Mn4FeC2 (P1)

The starting structure is Materials Project mp-1221861.

Method
VASP relaxed the atoms and the lattice in PBE, with PBE PAW potentials (C, Mn_pv, Fe_pv), a 520 eV cutoff, Gaussian smearing of 0.1 eV and 6×6×6 k-points along the computed cell's own vectors. The spins are collinear and spin–orbit coupling is left out, so no moment has an orbital part. An atom's moment is the part within a sphere round it, so the atoms' moments needn't add up to the cell's. In a test, such moments on V to Ni lay typically 0.2 to 0.4 μB from measured ordered moments. In a test, a search of spin orders like the one below ended with antiparallel spins for three in four known antiferromagnets, and with parallel ones for seven in eight ferromagnets.

Computing times, on virtual CPUs of a shared server
Method | k-points | Work | Runs | Total CPU time
PBE (VASP) | 6×6×6 | 1 cell of 28 atoms, relaxed | 9 | 73 h
A total includes any relaxation, mostly from another method's geometry, and further runs for band edges, spin states, other properties or references, whose cells and meshes can differ.

The relaxed crystal lies within 0.1 Å of the higher symmetry C2. In a test of crystals so near a higher symmetry, about one in twenty had stopped over 1 meV per atom short of its minimum. The PBE formation energy is against the pure elements, each relaxed by the same method, and has no fitted corrections. In a test on known compounds, such values lay typically 0.05 eV per atom from measured enthalpies, and over 0.18 in one case of ten. It doesn't show whether the crystal is stable against other compounds.

Structure
The crystal is triclinic (P1). Its 28-atom cell in POSCAR format:
Mn4FeC2
1.0
0.0026 4.4758 -0.0069
-5.1662 2.2425 -4.9254
-6.455 -2.2492 4.9246
C Mn Fe
8 16 4
Direct
0.3432 0.2246 0.5516
0.5182 0.2751 0.9463
0.9039 0.5283 0.7019
0.2317 0.97 0.7992
0.8432 0.7246 0.0516
0.0182 0.7751 0.4463
0.4039 0.0283 0.2019
0.7317 0.47 0.2992
0.5686 0.2443 0.1889
0.1236 0.2543 0.3111
0.1747 0.2498 0.7487
0.0664 0.5008 0.5009
0.2445 0.5689 0.236
0.0739 0.9341 0.265
0.5032 0.6826 0.5141
0.1707 0.8187 0.9863
0.0686 0.7443 0.6889
0.6236 0.7543 0.8111
0.6747 0.7498 0.2487
0.5664 0.0008 0.0009
0.7445 0.0689 0.736
0.5739 0.4341 0.765
0.0032 0.1826 0.0141
0.6707 0.3187 0.4863
0.1924 0.0085 0.5619
0.135 0.4901 0.938
0.6924 0.5085 0.0619
0.635 0.9901 0.438

Spin moments in μB, in the same order of atoms:
PBE: 0.00 0.01 −0.02 −0.02 0.00 −0.01 0.02 0.02 0.67 −0.39 0.27 0.30 −1.76 1.40 1.97 1.75 −0.67 0.39 −0.27 −0.30 1.76 −1.40 −1.97 −1.75 −0.96 0.91 0.96 −0.91

Results
Property | Method and value
Net spin moment of the 28-atom cell | PBE gives 0.00 μB
Formation energy | PBE gives −0.028 eV/atom
Volume | PBE gives 9.14 Å³ per atom

In PBE the state given has antiparallel spins that cancel, and no gap or one of under 0.1 eV. Its spins started with sizes of 4 μB on Mn and 3 μB on Fe. The cell was doubled to hold this order. The crystal was first relaxed from a start with parallel spins, and two other patterns of signs were then tried at that geometry. The lower lay 4 meV per atom of Fe or Mn below the first state, so it was relaxed in its turn and is the one given. The first had antiparallel spins that don't cancel, with a net moment of 13.00 μB for this cell. So small a difference leaves the true order open. The relaxation kept the symmetry of the atoms and their starting spins. Any distortions of under 0.02 Å were then averaged out. The crystal started in the space group C2 and ended in P1. That change may belong to this one state at 0 K, and need not be seen in a sample.